Relaxed structures: In2CO

In In2CO, one O atom in 7 was replaced by N or P. All runs used one cell of 28 atoms, in which the atoms and the lattice relaxed.

N substituting for O in In2CO (R3m), 1 in 7, relaxed in PBE:
{"group": "R3", "cell": {"a": 9.672, "c": 17.666}, "sites": [["C", "3a", 0, 0, 0.497], ["C", "9b", 0.047, 0.2376, 0.1647], ["C", "9b", 0.1419, 0.7147, 0.4969], ["In", "3a", 0, 0, 0.1284], ["In", "3a", 0, 0, 0.6203], ["In", "9b", 0.0478, 0.2379, 0.798], ["In", "9b", 0.0492, 0.2383, 0.2874], ["In", "9b", 0.1429, 0.715, 0.1316], ["In", "9b", 0.1497, 0.7125, 0.6209], ["N", "3a", 0, 0, 0.0026], ["O", "9b", 0.0465, 0.2363, 0.6672], ["O", "9b", 0.1449, 0.7149, 0.0005]]}

P substituting for O in In2CO (R3m), 1 in 7, relaxed in PBE:
{"group": "R3", "cell": {"a": 9.75, "c": 18.002}, "sites": [["C", "3a", 0, 0, 0.4957], ["C", "9b", 0.0457, 0.2415, 0.1696], ["C", "9b", 0.1386, 0.7161, 0.4922], ["In", "3a", 0, 0, 0.1465], ["In", "3a", 0, 0, 0.6175], ["In", "9b", 0.0458, 0.2422, 0.29], ["In", "9b", 0.0486, 0.2369, 0.7984], ["In", "9b", 0.1283, 0.7168, 0.6141], ["In", "9b", 0.1465, 0.7194, 0.1298], ["O", "9b", 0.0475, 0.2296, 0.6674], ["O", "9b", 0.1458, 0.7094, 0.9995], ["P", "3a", 0, 0, 0.0072]]}
